Monoclinic NiAg4Sn from first principles

NiAg4Sn was modelled from PdAg4Sn (C2/m) by replacing Pd by Ni.

r2SCAN: meta-GGA DFT, gave the structure
HSEsol: hybrid DFT, relaxed for itself
PBEsol: plane-wave DFT, relaxed for itself
MACE-MPA-0: machine-learned potential, relaxed for itself

Computing times, on virtual CPUs of a shared AMD EPYC server
Method | k-points | One run
r2SCAN | 9×9×7 | 1.7 min on 1 CPU
PBEsol | 9×9×7 | 71 s on 1 CPU
r2SCAN+rVV10 | 9×9×7 | 60 s on 1 CPU
HSEsol | 7×7×6 | 64 s on 4 CPUs
MACE-MPA-0 | n/a | under 1 s on 1 CPU
PBEsol+DMFT (w2dynamics) | 8×8×6 | not given
One run is the wall time to compute the 6-atom cell from scratch, at fixed geometry with those k-points, plus any analysis of its bands, orbitals and charges, which differs between methods. DMFT's k-points and times are for primitive cells, which can have fewer atoms, and one run covers its bands and all the iterations of its loop.

The properties listed below are for a state with no moment on Ni. HSEsol tends to make a metal's bands too wide and its moments too large, so a GGA is often nearer to measurement. HSEsol is HSE06's screened hybrid on PBEsol in place of PBE. The density of states is a broadened average over interpolated bands, and can be 20% or more from the value at the Fermi level itself.

{"space_group": "C2/m (No. 12)", "abc_angstrom": [9.363, 4.437, 5.451], "angles": [90, 115.55, 90], "sites": [["Ni", "2a", 0, 0, 0], ["Ag", "4i", 0.3143, 0, 0.1696], ["Ag", "4i", 0.6455, 0, 0.2973], ["Sn", "2c", 0, 0, 0.5]]}

At 0 K, r2SCAN finds no imaginary vibration at the zone centre. In r2SCAN it is unstable against its elements.

Property | r2SCAN | HSEsol | PBEsol | MACE-MPA-0
Formation energy (eV/atom) | 0.123 | n/a | 0.057 | 0.073
Volume per atom (Å³) | 17.02 | 16.46 | 16.47 | 17.54
Bulk modulus (GPa) | n/a | n/a | 117 | 81
Density of states at E_F (states/eV per atom) | 0.37 | 0.28 | 0.40 | n/a
Shear modulus (GPa) | n/a | n/a | 23 | 21
Debye temperature from elasticity (K) | n/a | n/a | 198 | 191
Highest phonon at Γ (cm⁻¹) | 188 | n/a | 195 | 160

It has no band gap in r2SCAN. It has none in HSEsol either. Dynamical mean-field theory (PBEsol+DMFT in w2dynamics; U = 8.5 eV and J = 0.93 eV on Ni d) describes the paramagnet at 600 K. Such results depend on U and J. The paramagnet is a Fermi liquid. It has a mass enhancement of 1.4 and no large unscreened d moment.